Relaxed structures: TiIrAu

In TiIrAu, one Ir atom in 12 was replaced by Ni or Ag. All runs used one cell of 36 atoms, in which the atoms and the lattice relaxed.

TiIrAu (C2/m), relaxed in PBEsol:
{"group": "C2/m", "cell": {"a": 9.451, "b": 2.906, "c": 7.343, "beta": 112.84}, "sites": [["Au", "4i", 0.1633, 0.5, 0.5906], ["Ir", "4i", 0.1518, 0.5, 0.0484], ["Ti", "4i", 0.009, 0, 0.2406]]}

TiIrAu (C2/m), relaxed in r2SCAN+rVV10:
{"group": "C2/m", "cell": {"a": 9.527, "b": 2.936, "c": 7.243, "beta": 112.12}, "sites": [["Au", "4i", 0.1627, 0.5, 0.5919], ["Ir", "4i", 0.1499, 0.5, 0.0454], ["Ti", "4i", 0.0115, 0, 0.2415]]}

TiIrAu (C2/m), relaxed in HSE06:
{"group": "C2/m", "cell": {"a": 9.663, "b": 2.952, "c": 7.077, "beta": 110.7}, "sites": [["Au", "4i", 0.1613, 0.5, 0.5953], ["Ir", "4i", 0.1467, 0.5, 0.042], ["Ti", "4i", 0.0163, 0, 0.2403]]}

Ni substituting for Ir in TiIrAu (C2/m), 1 in 12, relaxed in r2SCAN:
36
Lattice="2.044 4.4675 6.6718 2.044 -4.4675 6.6718 9.5503 0 0.1216" pbc="T T T"
Ir 6.084 0 0.435
Ti 8.995 0 1.726
Au 2.124 0 2.757
Au 6.902 -1.476 2.861
Au 6.902 1.476 2.861
Au 9.49 -1.477 4.09
Au 4.696 0 4.057
Au 9.49 1.477 4.09
Ti 2.561 -1.506 5.102
Ti 2.561 1.506 5.102
Ti 7.391 -2.98 5.184
Ti 7.371 0 5.245
Ti 7.391 2.98 5.184
Ni 10.248 0 6.34
Ir 10.292 -3.062 6.394
Ir 5.534 -1.55 6.413
Ir 5.534 1.55 6.413
Ir 10.292 3.062 6.394
Ir 3.329 -3.04 6.959
Ir 3.21 0 7.004
Ir 3.329 3.04 6.959
Ir 8.183 -1.511 7.133
Ir 8.183 1.511 7.133
Ti 10.986 -1.5 8.273
Ti 6.306 0 8.281
Ti 10.986 1.5 8.273
Ti 6.326 -2.97 8.365
Ti 6.326 2.97 8.365
Au 4.162 -1.502 9.344
Au 4.162 1.502 9.344
Au 8.945 0 9.481
Au 11.525 0 10.631
Au 6.747 -1.482 10.68
Au 6.747 1.482 10.68
Ti 4.613 0 11.661
Ir 7.568 0 13.154

Ni substituting for Ir in TiIrAu (C2/m), 1 in 12, relaxed in PBEsol:
36
Lattice="1.9208 4.3972 6.6924 1.9208 -4.3972 6.6924 9.4149 0 -0.0129" pbc="T T T"
Ir 5.999 0 0.374
Ti 8.82 0 1.61
Au 6.749 -1.457 2.779
Au 2.037 0 2.752
Au 6.749 1.457 2.779
Au 9.313 -1.455 3.976
Au 4.59 0 3.978
Au 9.313 1.455 3.976
Ti 7.235 -2.933 5.114
Ti 2.486 -1.476 5.102
Ti 2.486 1.476 5.102
Ti 7.235 2.933 5.114
Ti 7.231 0 5.154
Ni 10.006 0 6.23
Ir 10.045 -3.003 6.284
Ir 10.045 3.003 6.284
Ir 5.346 -1.486 6.353
Ir 5.346 1.486 6.353
Ir 3.199 -2.963 7.009
Ir 3.094 0 7.038
Ir 3.199 2.963 7.009
Ir 7.98 -1.474 7.082
Ir 7.98 1.474 7.082
Ti 10.692 -1.472 8.197
Ti 10.692 1.472 8.197
Ti 6.074 -2.922 8.311
Ti 6.068 0 8.266
Ti 6.074 2.922 8.311
Au 3.954 -1.474 9.391
Au 8.667 0 9.439
Au 3.954 1.474 9.391
Au 6.519 -1.466 10.647
Au 11.228 0 10.561
Au 6.519 1.466 10.647
Ti 4.431 0 11.721
Ir 7.261 0 13.083

Ni substituting for Ir in TiIrAu (C2/m), 1 in 12, relaxed in r2SCAN+rVV10:
36
Lattice="2.0213 4.4459 6.6516 2.0213 -4.4459 6.6516 9.5047 0 0.1027" pbc="T T T"
Ir 6.057 0 0.435
Ti 8.941 0 1.705
Au 2.105 0 2.743
Au 6.857 -1.471 2.839
Au 6.857 1.471 2.839
Au 4.668 0 4.03
Au 9.439 -1.47 4.056
Au 9.439 1.47 4.056
Ti 2.541 -1.497 5.079
Ti 2.541 1.497 5.079
Ti 7.352 -2.965 5.156
Ti 7.333 0 5.205
Ti 7.352 2.965 5.156
Ni 10.185 0 6.297
Ir 10.228 -3.038 6.35
Ir 5.492 -1.526 6.382
Ir 5.492 1.526 6.382
Ir 10.228 3.038 6.35
Ir 3.302 -3.023 6.947
Ir 3.302 3.023 6.947
Ir 3.186 0 6.986
Ir 8.133 -1.495 7.107
Ir 8.133 1.495 7.107
Ti 10.913 -1.491 8.24
Ti 10.913 1.491 8.24
Ti 6.273 -2.956 8.329
Ti 6.259 0 8.264
Ti 6.273 2.956 8.329
Au 4.121 -1.494 9.316
Au 4.121 1.494 9.316
Au 8.882 0 9.449
Au 6.698 -1.477 10.643
Au 11.456 0 10.588
Au 6.698 1.477 10.643
Ti 4.574 0 11.627
Ir 7.507 0 13.091

Ag substituting for Ir in TiIrAu (C2/m), 1 in 12, relaxed in r2SCAN:
36
Lattice="2.04 4.5309 6.6486 2.04 -4.5309 6.6486 9.5627 0 0.113" pbc="T T T"
Ir 6.092 0 0.346
Ti 9.032 0 1.79
Au 6.9 -1.479 2.823
Au 6.9 1.479 2.823
Au 2.102 0 2.886
Au 9.488 -1.59 4.043
Au 4.704 0 3.978
Au 9.488 1.59 4.043
Ti 7.366 -3.026 5.108
Ti 7.366 3.026 5.108
Ti 2.69 -1.583 5.158
Ti 7.338 0 5.225
Ti 2.69 1.583 5.158
Ag 10.126 0 6.207
Ir 5.488 -1.56 6.294
Ir 5.488 1.56 6.294
Ir 10.335 -3.133 6.439
Ir 10.335 3.133 6.439
Ir 3.196 0 7.047
Ir 3.352 -3.134 7.061
Ir 8.095 -1.647 7.124
Ir 8.095 1.647 7.124
Ir 3.352 3.134 7.061
Ti 6.267 0 8.18
Ti 6.245 -3.032 8.267
Ti 11.056 -1.562 8.3
Ti 11.056 1.562 8.3
Ti 6.245 3.032 8.267
Au 8.99 0 9.341
Au 4.181 -1.507 9.356
Au 4.181 1.507 9.356
Au 6.776 -1.486 10.554
Au 11.539 0 10.642
Au 6.776 1.486 10.554
Ti 4.679 0 11.692
Ir 7.56 0 12.991

Ag substituting for Ir in TiIrAu (C2/m), 1 in 12, relaxed in PBEsol:
36
Lattice="1.9276 4.4461 6.6811 1.9276 -4.4461 6.6811 9.4349 0 -0.0089" pbc="T T T"
Ir 6.013 0 0.343
Ti 8.837 0 1.645
Au 6.757 -1.456 2.784
Au 2.031 0 2.837
Au 6.757 1.456 2.784
Au 9.326 -1.535 3.931
Au 9.326 1.535 3.931
Au 4.602 0 3.953
Ti 7.253 -2.971 5.086
Ti 2.595 -1.541 5.143
Ti 2.595 1.541 5.143
Ti 7.253 2.971 5.086
Ti 7.195 0 5.184
Ag 9.936 0 6.12
Ir 10.088 -3.065 6.299
Ir 5.337 -1.548 6.254
Ir 5.337 1.548 6.254
Ir 10.088 3.065 6.299
Ir 3.215 -3.04 7.076
Ir 7.92 -1.59 7.13
Ir 3.102 0 7.095
Ir 7.92 1.59 7.13
Ir 3.215 3.04 7.076
Ti 10.763 -1.531 8.23
Ti 6.05 0 8.168
Ti 10.763 1.531 8.23
Ti 6.048 -2.968 8.272
Ti 6.048 2.968 8.272
Au 3.989 -1.484 9.399
Au 8.728 0 9.361
Au 3.989 1.484 9.399
Au 6.559 -1.456 10.569
Au 11.269 0 10.562
Au 6.559 1.456 10.569
Ti 4.481 0 11.735
Ir 7.278 0 13.011

Ag substituting for Ir in TiIrAu (C2/m), 1 in 12, relaxed in r2SCAN+rVV10:
36
Lattice="2.0132 4.5037 6.6346 2.0132 -4.5037 6.6346 9.5145 0 0.089" pbc="T T T"
Ir 6.06 0 0.358
Ti 8.965 0 1.752
Au 6.854 -1.471 2.807
Au 6.854 1.471 2.807
Au 2.081 0 2.865
Au 9.434 -1.573 4.007
Au 4.673 0 3.956
Au 9.434 1.573 4.007
Ti 7.332 -3.009 5.091
Ti 2.664 -1.57 5.131
Ti 2.664 1.57 5.131
Ti 7.332 3.009 5.091
Ti 7.296 0 5.195
Ag 10.07 0 6.169
Ir 5.446 -1.55 6.263
Ir 5.446 1.55 6.263
Ir 10.261 -3.108 6.382
Ir 10.261 3.108 6.382
Ir 3.317 -3.101 7.048
Ir 3.175 0 7.038
Ir 3.317 3.101 7.048
Ir 8.043 -1.623 7.11
Ir 8.043 1.623 7.11
Ti 6.188 -3.012 8.244
Ti 6.207 0 8.16
Ti 6.188 3.012 8.244
Ti 10.968 -1.551 8.264
Ti 10.968 1.551 8.264
Au 4.131 -1.498 9.339
Au 8.917 0 9.325
Au 4.131 1.498 9.339
Au 6.719 -1.477 10.525
Au 6.719 1.477 10.525
Au 11.461 0 10.594
Ti 4.634 0 11.665
Ir 7.484 0 12.946

Ag substituting for Ir in TiIrAu (C2/m), 1 in 12, relaxed in HSE06:
36
Lattice="2.1086 4.5376 6.5966 2.1086 -4.5376 6.5966 9.5998 0 0.1994" pbc="T T T"
Ir 6.108 0 0.384
Ti 9.104 0 1.867
Au 6.96 -1.482 2.842
Au 6.96 1.482 2.842
Au 2.141 0 2.88
Au 4.747 0 3.978
Au 9.553 -1.598 4.105
Au 9.553 1.598 4.105
Ti 7.42 -3.035 5.118
Ti 2.739 -1.59 5.139
Ti 2.739 1.59 5.139
Ti 7.42 3.035 5.118
Ti 7.411 0 5.232
Ag 10.223 0 6.249
Ir 5.578 -1.538 6.283
Ir 5.578 1.538 6.283
Ir 10.448 -3.151 6.482
Ir 10.448 3.151 6.482
Ir 3.421 -3.143 7.028
Ir 3.254 0 6.992
Ir 3.421 3.143 7.028
Ir 8.179 -1.654 7.109
Ir 8.179 1.654 7.109
Ti 6.341 -3.041 8.218
Ti 6.381 0 8.158
Ti 6.341 3.041 8.218
Ti 11.193 -1.572 8.312
Ti 11.193 1.572 8.312
Au 4.287 -1.505 9.289
Au 9.115 0 9.31
Au 4.287 1.505 9.289
Au 6.893 -1.499 10.501
Au 6.893 1.499 10.501
Au 11.669 0 10.643
Ti 4.81 0 11.625
Ir 7.719 0 12.899
